Relaxed structures: In2Se

One point defect at a time was put into In2Se: Se vacancy; In vacancy. The perfect cell has 24 atoms. Its lattice was held, and the atoms relaxed.

In2Se (P63/mmc), relaxed in optB88-vdW (CP2K):
{"group": "P6_3/mmc", "cell": {"a": 4.25, "c": 11.589}, "sites": [["In", "4f", "1/3", "2/3", 0.0969], ["Se", "2b", 0, 0, 0.25]]}

A neutral Se vacancy in In2Se (P63/mmc), 24-atom cell, relaxed in r2SCAN (our DFT code):
{"group": "P-6m2", "cell": {"a": 8.289, "c": 11.289}, "sites": [["In", "2g", 0, 0, 0.3208], ["In", "2h", "1/3", "2/3", 0.153], ["In", "6n", 0.0044, 0.5022, 0.3462], ["In", "6n", 0.3833, 0.1917, 0.1401], ["Se", "1f", "2/3", "1/3", 0.5], ["Se", "3j", 0.1691, 0.3382, 0], ["Se", "3k", 0.164, 0.3281, 0.5]]}

A neutral Se vacancy in In2Se (P63/mmc), 24-atom cell, relaxed in PBEsol (our DFT code):
{"group": "P-6m2", "cell": {"a": 8.118, "c": 11.309}, "sites": [["In", "2h", "1/3", "2/3", 0.3199], ["In", "2i", "2/3", "1/3", 0.1524], ["In", "6n", 0.1406, 0.2812, 0.1408], ["In", "6n", 0.3386, 0.1693, 0.3468], ["Se", "1b", 0, 0, 0.5], ["Se", "3j", 0.5006, 0.0012, 0], ["Se", "3k", 0.0087, 0.5044, 0.5]]}

A neutral Se vacancy in In2Se (P63/mmc), 24-atom cell, relaxed in r2SCAN+SOC (our DFT code):
{"group": "P-6m2", "cell": {"a": 8.289, "c": 11.271}, "sites": [["In", "2g", 0, 0, 0.32], ["In", "2h", "1/3", "2/3", 0.1532], ["In", "6n", 0.0046, 0.5023, 0.3461], ["In", "6n", 0.3838, 0.1919, 0.1403], ["Se", "1f", "2/3", "1/3", 0.5], ["Se", "3j", 0.1693, 0.3385, 0], ["Se", "3k", 0.1641, 0.3282, 0.5]]}

A neutral Se vacancy in In2Se (P63/mmc), 24-atom cell, relaxed in optB88-vdW (CP2K):
{"group": "P-6m2", "cell": {"a": 8.5, "c": 11.589}, "sites": [["In", "2h", "1/3", "2/3", 0.3283], ["In", "2i", "2/3", "1/3", 0.1518], ["In", "6n", 0.15, 0.2999, 0.1427], ["In", "6n", 0.3371, 0.1685, 0.3498], ["Se", "1b", 0, 0, 0.5], ["Se", "3j", 0.5005, 0.0011, 0], ["Se", "3k", 0.0105, 0.5053, 0.5]]}

A neutral In vacancy in In2Se (P63/mmc), 24-atom cell, relaxed in r2SCAN (our DFT code):
{"group": "P3m1", "cell": {"a": 8.289, "c": 11.289}, "sites": [["In", "1a", 0, 0, 0.3881], ["In", "1c", "2/3", "1/3", 0.5895], ["In", "1c", "2/3", "1/3", 0.9014], ["In", "3d", 0.0019, 0.501, 0.096], ["In", "3d", 0.1451, 0.2903, 0.9151], ["In", "3d", 0.1725, 0.345, 0.5952], ["In", "3d", 0.5055, 0.011, 0.4044], ["Se", "1b", "1/3", "2/3", 0.2575], ["Se", "1b", "1/3", "2/3", 0.7565], ["Se", "3d", 0.3415, 0.1707, 0.7402], ["Se", "3d", 0.3431, 0.1716, 0.2536]]}

A neutral In vacancy in In2Se (P63/mmc), 24-atom cell, relaxed in PBEsol (our DFT code):
{"group": "P3m1", "cell": {"a": 8.118, "c": 11.309}, "sites": [["In", "1a", 0, 0, 0.3918], ["In", "1c", "2/3", "1/3", 0.5875], ["In", "1c", "2/3", "1/3", 0.9012], ["In", "3d", 0.0033, 0.5016, 0.0952], ["In", "3d", 0.144, 0.288, 0.915], ["In", "3d", 0.1732, 0.3463, 0.5962], ["In", "3d", 0.5052, 0.0104, 0.4034], ["Se", "1b", "1/3", "2/3", 0.2591], ["Se", "1b", "1/3", "2/3", 0.7603], ["Se", "3d", 0.3402, 0.1701, 0.2536], ["Se", "3d", 0.3413, 0.1707, 0.7387]]}

A neutral In vacancy in In2Se (P63/mmc), 24-atom cell, relaxed in r2SCAN+SOC (our DFT code):
{"group": "P3m1", "cell": {"a": 8.289, "c": 11.271}, "sites": [["In", "1a", 0, 0, 0.3899], ["In", "1c", "2/3", "1/3", 0.5899], ["In", "1c", "2/3", "1/3", 0.9015], ["In", "3d", 0.0023, 0.5012, 0.0939], ["In", "3d", 0.1384, 0.2768, 0.9202], ["In", "3d", 0.173, 0.3461, 0.5955], ["In", "3d", 0.5051, 0.0101, 0.4036], ["Se", "1b", "1/3", "2/3", 0.2544], ["Se", "1b", "1/3", "2/3", 0.7479], ["Se", "3d", 0.3401, 0.1701, 0.7412], ["Se", "3d", 0.3434, 0.1717, 0.2532]]}

A neutral In vacancy in In2Se (P63/mmc), 24-atom cell, relaxed in optB88-vdW (CP2K):
{"group": "P3m1", "cell": {"a": 8.5, "c": 11.589}, "sites": [["In", "1a", 0, 0, 0.3798], ["In", "1c", "2/3", "1/3", 0.5977], ["In", "1c", "2/3", "1/3", 0.9016], ["In", "3d", 0.1634, 0.3268, 0.9061], ["In", "3d", 0.1657, 0.3314, 0.5939], ["In", "3d", 0.5005, 0.001, 0.101], ["In", "3d", 0.5053, 0.0107, 0.4038], ["Se", "1b", "1/3", "2/3", 0.2532], ["Se", "1b", "1/3", "2/3", 0.761], ["Se", "3d", 0.3384, 0.1692, 0.7457], ["Se", "3d", 0.3425, 0.1712, 0.254]]}
